In2Ga5N4As3 (Cm)

This crystal was derived from In2Ga5P4As3 (Cm; itself made from GaP by substitution) by replacing P by N.

Our DFT code relaxed the cell in r2SCAN, with our DFT code's soft PAW datasets, plane waves to 500 eV, Gaussian smearing of 0.1 eV. A copy was also relaxed with the hybrid HSE06 (our DFT code), PBEsol (our DFT code) and the machine-learned potential PET-OMAD-S.

Computing times, on virtual CPUs of a shared AMD EPYC server
Method | k-points | One run
r2SCAN (our DFT code) | 8×8×4 | 3.6 min on 1 CPU
PBEsol (our DFT code) | 8×8×4 | 3.3 min on 1 CPU
MS0 (VASP) | 8×8×4 | not given
HSE06 (our DFT code) | 8×8×4 | 1.7 min on 12 CPUs
PET-OMAD-S | n/a | under 1 s on 1 CPU
One run is the wall time to compute the 14-atom cell from scratch, at fixed geometry with those k-points, plus any analysis of its bands, orbitals and charges, which differs between methods.

HSE06 tends to make a metal's bands too wide and its moments too large, so a GGA is often nearer to measurement. The density of states is a broadened average over interpolated bands, and can be 20% or more from the value at the Fermi level itself.

Property | r2SCAN | HSE06 | PBEsol | PET-OMAD-S
Formation energy (eV/atom) | −0.211 | −0.131 | −0.133 | −0.156
Volume per atom (Å³) | 16.71 | 16.70 | 16.61 | 16.61
Bulk modulus (GPa) | n/a | n/a | n/a | 102
Density of states within 0.4 eV of E_F (states/eV per atom) | 0.06 | 0.04 | 0.09 | n/a
Highest phonon at Γ (cm⁻¹) | 611 | n/a | 601 | 584

It has no band gap in r2SCAN. It has none in HSE06 either.

At 0 K, r2SCAN finds no imaginary vibration at the zone centre.

data_In2Ga5N4As3
_symmetry_space_group_name_H-M 'Cm'
_symmetry_Int_Tables_number 8
_cell_length_a 15.703
_cell_length_b 3.604
_cell_length_c 8.884
_cell_angle_alpha 90
_cell_angle_beta 111.43
_cell_angle_gamma 90
loop_
_atom_site_label
_atom_site_fract_x
_atom_site_fract_y
_atom_site_fract_z
N1 0.6001 0 0.4849
N2 0.404 0 0.0249
N3 0.7175 0 0.8731
N4 0.2827 0 0.6346
Ga1 0.2816 0 0.8593
Ga2 0.5932 0 0.702
Ga3 0.8354 0 0.5882
Ga4 0.1588 0 0.4679
Ga5 0.7091 0 0.087
As1 0.8465 0 0.323
As2 0.1407 0 0.1824
As3 0.0009 0 0.728
In1 0.9722 0 0.9937
In2 0.4573 0 0.3009